Relaxed structures: V3Ta2Al

In V3Ta2Al, every Ta atom was replaced by Cr, Mn or Re. Each began in the structure of V3Ta2Al, and the atoms and the lattice relaxed within its symmetry.

V3Ta2Al (P4/mmm), relaxed in r2SCAN+rVV10:
{"group": "P4/mmm", "cell": {"a": 3.191, "c": 8.913}, "sites": [["Al", "1d", 0.5, 0.5, 0.5], ["Ta", "2h", 0.5, 0.5, 0.1747], ["V", "1a", 0, 0, 0], ["V", "2g", 0, 0, 0.3386]]}

V3Cr2Al (P4/mmm), relaxed in PBEsol:
{"group": "P4/mmm", "cell": {"a": 2.948, "c": 8.726}, "sites": [["Al", "1d", 0.5, 0.5, 0.5], ["Cr", "2h", 0.5, 0.5, 0.1674], ["V", "1a", 0, 0, 0], ["V", "2g", 0, 0, 0.3121]]}

V3Cr2Al (P4/mmm), relaxed in r2SCAN+rVV10:
{"group": "P4/mmm", "cell": {"a": 2.963, "c": 8.732}, "sites": [["Al", "1d", 0.5, 0.5, 0.5], ["Cr", "2h", 0.5, 0.5, 0.1686], ["V", "1a", 0, 0, 0], ["V", "2g", 0, 0, 0.3132]]}

V3Cr2Al (P4/mmm), relaxed in HSE06:
{"group": "P4/mmm", "cell": {"a": 2.954, "c": 8.718}, "sites": [["Al", "1d", 0.5, 0.5, 0.5], ["Cr", "2h", 0.5, 0.5, 0.1695], ["V", "1a", 0, 0, 0], ["V", "2g", 0, 0, 0.3122]]}

V3Mn2Al (P4/mmm), relaxed in PBEsol:
{"group": "P4/mmm", "cell": {"a": 2.844, "c": 9.094}, "sites": [["Al", "1d", 0.5, 0.5, 0.5], ["Mn", "2h", 0.5, 0.5, 0.1562], ["V", "1a", 0, 0, 0], ["V", "2g", 0, 0, 0.3064]]}

V3Mn2Al (P4/mmm), relaxed in r2SCAN+rVV10:
{"group": "P4/mmm", "cell": {"a": 2.86, "c": 9.059}, "sites": [["Al", "1d", 0.5, 0.5, 0.5], ["Mn", "2h", 0.5, 0.5, 0.1575], ["V", "1a", 0, 0, 0], ["V", "2g", 0, 0, 0.308]]}

V3Mn2Al (P4/mmm), relaxed in HSE06:
{"group": "P4/mmm", "cell": {"a": 2.851, "c": 9.046}, "sites": [["Al", "1d", 0.5, 0.5, 0.5], ["Mn", "2h", 0.5, 0.5, 0.1575], ["V", "1a", 0, 0, 0], ["V", "2g", 0, 0, 0.3079]]}

V3Re2Al (P4/mmm), spin-polarized, relaxed in PBEsol:
{"group": "P4/mmm", "cell": {"a": 3.04, "c": 8.906}, "sites": [["Al", "1d", 0.5, 0.5, 0.5], ["Re", "2h", 0.5, 0.5, 0.1687], ["V", "1a", 0, 0, 0], ["V", "2g", 0, 0, 0.3249]]}

V3Re2Al (P4/mmm), spin-polarized, relaxed in r2SCAN+rVV10:
{"group": "P4/mmm", "cell": {"a": 3.05, "c": 8.962}, "sites": [["Al", "1d", 0.5, 0.5, 0.5], ["Re", "2h", 0.5, 0.5, 0.1686], ["V", "1a", 0, 0, 0], ["V", "2g", 0, 0, 0.3249]]}

V3Re2Al (P4/mmm), held on the lattice of V3Ta2Al, spin-polarized, relaxed in r2SCAN:
{"group": "P4/mmm", "cell": {"a": 3.199, "c": 8.934}, "sites": [["Al", "1d", 0.5, 0.5, 0.5], ["Re", "2h", 0.5, 0.5, 0.1698], ["V", "1a", 0, 0, 0], ["V", "2g", 0, 0, 0.3223]]}

V3Re2Al (P4/mmm), held on the lattice of V3Ta2Al, spin-polarized, relaxed in PBEsol:
{"group": "P4/mmm", "cell": {"a": 3.179, "c": 8.872}, "sites": [["Al", "1d", 0.5, 0.5, 0.5], ["Re", "2h", 0.5, 0.5, 0.1696], ["V", "1a", 0, 0, 0], ["V", "2g", 0, 0, 0.3222]]}

V3Re2Al (P4/mmm), held on the lattice of V3Ta2Al, spin-polarized, relaxed in r2SCAN+rVV10:
{"group": "P4/mmm", "cell": {"a": 3.191, "c": 8.913}, "sites": [["Al", "1d", 0.5, 0.5, 0.5], ["Re", "2h", 0.5, 0.5, 0.1697], ["V", "1a", 0, 0, 0], ["V", "2g", 0, 0, 0.3226]]}
